Relaxed structures: NaCd2GaO4

In NaCd2GaO4, a fraction x of the Cd atoms was replaced by Zn. Every composition used one cell of 8 atoms with 2 of these sites, and the atoms and the lattice relaxed.

NaCd2GaO4 (I-42m), relaxed in HSE06 (our DFT code):
{"group": "I-42m", "cell": {"a": 5.146, "c": 8.869}, "sites": [["Cd", "4d", 0, 0.5, 0.25], ["Ga", "2b", 0, 0, 0.5], ["Na", "2a", 0, 0, 0], ["O", "8i", 0.2119, 0.2119, 0.6162]]}

NaCd2GaO4 (I-42m), relaxed in PBEsol+U (our DFT code):
{"group": "I-42m", "cell": {"a": 5.177, "c": 8.654}, "sites": [["Cd", "4d", 0, 0.5, 0.25], ["Ga", "2b", 0, 0, 0.5], ["Na", "2a", 0, 0, 0], ["O", "8i", 0.2137, 0.2137, 0.6161]]}

NaCd2GaO4 (I-42m), relaxed in vdW-DF3-opt2 (Quantum ESPRESSO):
{"group": "I-42m", "cell": {"a": 5.233, "c": 8.605}, "sites": [["Cd", "4d", 0, 0.5, 0.25], ["Ga", "2b", 0, 0, 0.5], ["Na", "2a", 0, 0, 0], ["O", "8i", 0.2147, 0.2147, 0.6148]]}

NaCd2GaO4 (I-42m), relaxed in r2SCANh+SOC (our DFT code):
{"group": "I-42m", "cell": {"a": 5.193, "c": 8.553}, "sites": [["Cd", "4d", 0, 0.5, 0.25], ["Ga", "2b", 0, 0, 0.5], ["Na", "2a", 0, 0, 0], ["O", "8i", 0.2126, 0.2126, 0.6156]]}

NaCd2GaO4 (I-42m), relaxed in WC (SIESTA) (doubtful: it relaxed to a cell whose proportions differ from the given one's by over 8%):
{"group": "I-42m", "cell": {"a": 5.309, "c": 8.244}, "sites": [["Cd", "4d", 0, 0.5, 0.25], ["Ga", "2b", 0, 0, 0.5], ["Na", "2a", 0, 0, 0], ["O", "8i", 0.2155, 0.2155, 0.6154]]}

NaZnCdGaO4 (I-4), relaxed in PBEsol (VASP):
{"group": "I-4", "cell": {"a": 5.042, "c": 8.406}, "sites": [["Cd", "2c", 0, 0.5, 0.25], ["Ga", "2b", 0, 0, 0.5], ["Na", "2a", 0, 0, 0], ["O", "8g", 0.1958, 0.2335, 0.6242], ["Zn", "2d", 0, 0.5, 0.75]]}

NaZnCdGaO4 (I-4), relaxed in r2SCAN (our DFT code):
{"group": "I-4", "cell": {"a": 5.058, "c": 8.293}, "sites": [["Cd", "2c", 0, 0.5, 0.25], ["Ga", "2b", 0, 0, 0.5], ["Na", "2a", 0, 0, 0], ["O", "8g", 0.1953, 0.2331, 0.6242], ["Zn", "2d", 0, 0.5, 0.75]]}

NaZnCdGaO4 (I-4), relaxed in PBEsol+U (our DFT code):
{"group": "I-4", "cell": {"a": 5.023, "c": 8.454}, "sites": [["Cd", "2c", 0, 0.5, 0.25], ["Ga", "2b", 0, 0, 0.5], ["Na", "2a", 0, 0, 0], ["O", "8g", 0.1972, 0.2327, 0.624], ["Zn", "2d", 0, 0.5, 0.75]]}

NaZnCdGaO4 (I-4), relaxed in vdW-DF3-opt2 (Quantum ESPRESSO):
{"group": "I-4", "cell": {"a": 5.078, "c": 8.369}, "sites": [["Cd", "2c", 0, 0.5, 0.25], ["Ga", "2b", 0, 0, 0.5], ["Na", "2a", 0, 0, 0], ["O", "8g", 0.1969, 0.2344, 0.6238], ["Zn", "2d", 0, 0.5, 0.75]]}

NaZnCdGaO4 (I-4), relaxed in r2SCAN+rVV10 (our DFT code) (doubtful: it relaxed to a cell whose proportions differ from the given one's by over 8%):
{"group": "I-4", "cell": {"a": 5.105, "c": 7.991}, "sites": [["Cd", "2c", 0, 0.5, 0.25], ["Ga", "2b", 0, 0, 0.5], ["Na", "2a", 0, 0, 0], ["O", "8g", 0.1963, 0.2335, 0.6244], ["Zn", "2d", 0, 0.5, 0.75]]}

NaZnCdGaO4 (I-4), relaxed in r2SCANh+SOC (our DFT code):
{"group": "I-4", "cell": {"a": 5.038, "c": 8.306}, "sites": [["Cd", "2c", 0, 0.5, 0.25], ["Ga", "2b", 0, 0, 0.5], ["Na", "2a", 0, 0, 0], ["O", "8g", 0.1953, 0.2325, 0.6242], ["Zn", "2d", 0, 0.5, 0.75]]}

NaZnCdGaO4 (I-4), relaxed in WC (SIESTA) (doubtful: it relaxed to a cell whose proportions differ from the given one's by over 8%):
{"group": "I-4", "cell": {"a": 5.162, "c": 7.957}, "sites": [["Cd", "2c", 0, 0.5, 0.25], ["Ga", "2b", 0, 0, 0.5], ["Na", "2a", 0, 0, 0], ["O", "8g", 0.1982, 0.2348, 0.6249], ["Zn", "2d", 0, 0.5, 0.75]]}

NaZn2GaO4 (I-42m), relaxed in PBEsol+U (our DFT code):
{"group": "I-42m", "cell": {"a": 4.814, "c": 8.516}, "sites": [["Ga", "2b", 0, 0, 0.5], ["Na", "2a", 0, 0, 0], ["O", "8i", 0.2172, 0.2172, 0.6314], ["Zn", "4d", 0, 0.5, 0.25]]}

NaZn2GaO4 (I-42m), relaxed in r2SCANh+SOC (our DFT code):
{"group": "I-42m", "cell": {"a": 4.817, "c": 8.379}, "sites": [["Ga", "2b", 0, 0, 0.5], ["Na", "2a", 0, 0, 0], ["O", "8i", 0.2164, 0.2164, 0.6321], ["Zn", "4d", 0, 0.5, 0.25]]}

NaZn2GaO4 (I-42m), relaxed in WC (SIESTA):
{"group": "I-42m", "cell": {"a": 4.92, "c": 8.102}, "sites": [["Ga", "2b", 0, 0, 0.5], ["Na", "2a", 0, 0, 0], ["O", "8i", 0.2184, 0.2184, 0.6339], ["Zn", "4d", 0, 0.5, 0.25]]}
